Relaxed structures: ScGeTe4

Hydrostatic pressure was applied to ScGeTe4. The atoms and the lattice relaxed at each pressure.

ScGeTe4 (Cmc21), relaxed in rev-vdW-DF2 (VASP):
{"group": "Cmc2_1", "cell": {"a": 3.937, "b": 15.914, "c": 11.189}, "sites": [["Ge", "4a", 0, 0.2723, 0.7896], ["Sc", "4a", 0, 0.1558, 0.9997], ["Te", "4a", 0, 0.1119, 0.2577], ["Te", "4a", 0, 0.2132, 0.5623], ["Te", "4a", 0, 0.3985, 0.3011], ["Te", "4a", 0, 0.4844, 0.5158]]}

ScGeTe4 (Cmc21), at 1.5 GPa, relaxed in r2SCAN+rVV10 (VASP):
{"group": "Cmc2_1", "cell": {"a": 3.911, "b": 15.635, "c": 11.133}, "sites": [["Ge", "4a", 0, 0.2715, 0.7875], ["Sc", "4a", 0, 0.1564, 0.9996], ["Te", "4a", 0, 0.1131, 0.2587], ["Te", "4a", 0, 0.2114, 0.5636], ["Te", "4a", 0, 0.4002, 0.3018], ["Te", "4a", 0, 0.4861, 0.515]]}

ScGeTe4 (Cmc21), at 1.5 GPa, relaxed in rev-vdW-DF2 (VASP):
{"group": "Cmc2_1", "cell": {"a": 3.895, "b": 15.498, "c": 11.068}, "sites": [["Ge", "4a", 0, 0.2718, 0.7908], ["Sc", "4a", 0, 0.154, 0.9994], ["Te", "4a", 0, 0.1093, 0.2584], ["Te", "4a", 0, 0.2112, 0.5618], ["Te", "4a", 0, 0.4, 0.2996], ["Te", "4a", 0, 0.4893, 0.5163]]}

ScGeTe4 (Cmc21), at 3 GPa, relaxed in r2SCAN+rVV10 (VASP):
{"group": "Cmc2_1", "cell": {"a": 3.876, "b": 15.346, "c": 11.025}, "sites": [["Ge", "4a", 0, 0.2714, 0.7887], ["Sc", "4a", 0, 0.1552, 0.9994], ["Te", "4a", 0, 0.1111, 0.2591], ["Te", "4a", 0, 0.2101, 0.5632], ["Te", "4a", 0, 0.401, 0.3005], ["Te", "4a", 0, 0.4895, 0.5153]]}

ScGeTe4 (Cmc21), at 3 GPa, relaxed in rev-vdW-DF2 (VASP):
{"group": "Cmc2_1", "cell": {"a": 3.858, "b": 15.233, "c": 10.964}, "sites": [["Ge", "4a", 0, 0.272, 0.7922], ["Sc", "4a", 0, 0.1529, 0.9991], ["Te", "4a", 0, 0.1073, 0.2587], ["Te", "4a", 0, 0.2101, 0.5616], ["Te", "4a", 0, 0.4004, 0.2982], ["Te", "4a", 0, 0.4925, 0.5164]]}

ScGeTe4 (Cmc21), at 6 GPa, relaxed in r2SCAN+rVV10 (VASP):
{"group": "Cmc2_1", "cell": {"a": 3.813, "b": 14.969, "c": 10.848}, "sites": [["Ge", "4a", 0, 0.271, 0.7904], ["Sc", "4a", 0, 0.1534, 0.9991], ["Te", "4a", 0, 0.1085, 0.2601], ["Te", "4a", 0, 0.2084, 0.5624], ["Te", "4a", 0, 0.4018, 0.2982], ["Te", "4a", 0, 0.4938, 0.5161]]}

ScGeTe4 (Cmc21), at 6 GPa, relaxed in rev-vdW-DF2 (VASP):
{"group": "Cmc2_1", "cell": {"a": 3.791, "b": 14.88, "c": 10.795}, "sites": [["Ge", "4a", 0, 0.2718, 0.7941], ["Sc", "4a", 0, 0.1511, 0.9987], ["Te", "4a", 0, 0.1046, 0.2595], ["Te", "4a", 0, 0.2088, 0.561], ["Te", "4a", 0, 0.4008, 0.2959], ["Te", "4a", 0, 0.4969, 0.5169]]}
